Monoclinic ScZr2Au6 from first principles

The starting structure is a calculated one from the Alexandria database (agm005714426).

Our DFT code relaxed the cell in r2SCAN, with our DFT code's soft PAW datasets, plane waves to 500 eV, Gaussian smearing of 0.1 eV. That geometry also served for the hybrid HSE06 (our DFT code). A copy was also relaxed with PBEsol (our DFT code) and the machine-learned potential PET-MAD-S 1.6.

Computing times, on virtual CPUs of a shared AMD EPYC server
Method | k-points | One run
r2SCAN (our DFT code) | 8×8×8 | 2 min on 2 CPUs
r2SCAN (VASP) | 8×8×8 | not given
PBEsol (our DFT code) | 8×8×8 | 2.2 min on 1 CPU
r2SCAN+SOC (our DFT code) | 8×8×8 | 2.4 min on 6 CPUs
HSE06 (our DFT code) | 8×8×8 | 90 s on 16 CPUs
HISS (our DFT code) | 8×8×8 | 74 s on 16 CPUs
PET-MAD-S 1.6 | n/a | under 1 s on 1 CPU
One run is the wall time to compute the 9-atom cell from scratch, at fixed geometry with those k-points, plus any analysis of its bands, orbitals and charges, which differs between methods.

HSE06 tends to make a metal's bands too wide and its moments too large, so a GGA is often nearer to measurement. The density of states is a broadened average over interpolated bands, and can be 20% or more from the value at the Fermi level itself.

The crystal is monoclinic, C2/m (No. 12), with a = 5.005 Å, b = 15.521 Å, c = 5.012 Å, β = 119.6°. Its sites are Sc 2a (0, 0, 0); Zr 4h (0, 0.1642, 1/2); Au 4i (0.331, 0, 0.668), 8j (0.331, 0.1647, 0.165).

At 0 K, PBEsol finds no imaginary vibration at the zone centre, though PET-MAD-S 1.6 finds almost no stiffness against one strain.

Property | Method and value
Formation energy (eV/atom) | r2SCAN gives −0.686, PBEsol gives −0.669, PET-MAD-S 1.6 gives −0.662
Volume per atom (Å³) | r2SCAN gives 18.80, PBEsol gives 18.29, PET-MAD-S 1.6 gives 18.81
Bulk modulus (GPa) | PBEsol gives 154
Density of states at E_F (states/eV per atom) | r2SCAN gives 0.38, HSE06 gives 0.30, PBEsol gives 0.41
Shear modulus (GPa) | PBEsol gives 31
Debye temperature from elasticity (K) | PBEsol gives 189
Highest phonon at Γ (cm⁻¹) | PBEsol gives 226, PET-MAD-S 1.6 gives 216

It has no band gap in r2SCAN. It has none in HSE06 or HISS either.